Relaxed structures: SnSi3C4

Films of SnSi3C4 with (11-20) faces were cut to different thicknesses. Each has the bulk's composition, and bare surfaces. Indices refer to the conventional cell of the ordered crystal (P3m1). The in-plane lattice was held at the bulk's, and all atoms relaxed.

The (11-20) surface of SnSi3C4 (P3m1), 4.8 Å film, relaxed in PBEsol (GPAW):
24
Lattice="10.5567 0 0 0 5.5421 0 0 0 16.1966" pbc="T T F"
C 2.918 0.815 6.302
Sn 1.953 2.666 6.333
C 5.386 2.733 6.538
C 10.424 2.832 6.532
C 7.912 4.601 6.62
Si 4.622 1.111 6.748
Si 7.145 2.975 6.753
Si 9.67 4.452 6.772
Si 7.257 0.039 8.098
C 10.419 0.079 8.098
C 7.926 1.85 8.098
Si 9.84 1.907 8.098
C 2.862 3.575 8.098
Si 4.745 3.658 8.098
Sn 2.038 5.522 8.098
C 5.35 5.505 8.098
Si 4.622 1.111 9.449
Si 7.145 2.975 9.443
Si 9.67 4.452 9.424
C 7.912 4.601 9.576
C 5.386 2.733 9.658
C 10.424 2.832 9.665
C 2.918 0.815 9.895
Sn 1.953 2.666 9.864

The (11-20) surface of SnSi3C4 (P3m1), 6.4 Å film, relaxed in PBEsol (GPAW):
32
Lattice="10.5567 0 0 0 5.5421 0 0 0 17.7949" pbc="T T F"
C 2.949 0.845 6.24
Sn 1.946 2.662 6.358
C 10.427 2.807 6.542
C 5.388 2.752 6.595
C 7.925 4.546 6.721
Si 4.622 1.14 6.813
Si 7.14 2.941 6.838
Si 9.677 4.4 6.885
Sn 2.001 0.01 7.98
Si 9.811 1.863 8.024
C 2.851 3.646 8.019
Si 4.711 3.726 8.028
C 5.338 0.008 8.111
Si 7.242 0.034 8.089
C 10.402 0.049 8.112
C 7.901 1.823 8.092
C 5.338 2.779 9.684
Si 7.242 2.805 9.706
C 10.402 2.82 9.683
C 7.901 4.595 9.703
C 2.851 0.875 9.776
Si 4.711 0.955 9.767
Sn 2.001 2.781 9.815
Si 9.811 4.634 9.771
Si 9.677 1.629 10.91
Si 7.14 0.169 10.957
Si 4.622 3.911 10.982
C 7.925 1.775 11.074
C 5.388 5.523 11.2
C 10.427 0.036 11.253
Sn 1.946 5.433 11.437
C 2.949 3.616 11.555

The (11-20) surface of SnSi3C4 (P3m1), 8.0 Å film, relaxed in PBEsol (GPAW):
40
Lattice="10.5567 0 0 0 5.5421 0 0 0 19.3932" pbc="T T F"
C 2.968 0.837 6.186
Sn 1.942 2.646 6.296
C 5.403 2.749 6.596
C 10.427 2.793 6.562
C 7.928 4.547 6.729
Si 4.629 1.141 6.792
Si 7.146 2.94 6.858
Si 9.675 4.39 6.88
Sn 2.016 0.011 7.93
C 2.858 3.644 7.952
C 5.338 0 8.115
Si 7.245 0.022 8.125
C 10.407 0.053 8.115
C 7.899 1.817 8.141
Si 9.806 1.87 8.073
Si 4.724 3.708 8.059
C 2.835 0.884 9.697
Si 4.7 0.958 9.697
Sn 1.962 2.794 9.697
C 5.313 2.815 9.697
Si 7.233 2.809 9.697
C 10.344 2.787 9.697
Si 9.774 4.637 9.697
C 7.847 4.655 9.697
C 5.338 0 11.278
Si 7.245 0.022 11.268
C 10.407 0.053 11.278
C 7.899 1.817 11.253
Si 9.806 1.87 11.32
Si 4.724 3.708 11.334
C 2.858 3.644 11.442
Sn 2.016 0.011 11.463
Si 7.146 2.94 12.535
Si 9.675 4.39 12.513
Si 4.629 1.141 12.601
C 7.928 4.547 12.664
C 5.403 2.749 12.797
C 10.427 2.793 12.831
Sn 1.942 2.646 13.097
C 2.968 0.837 13.207
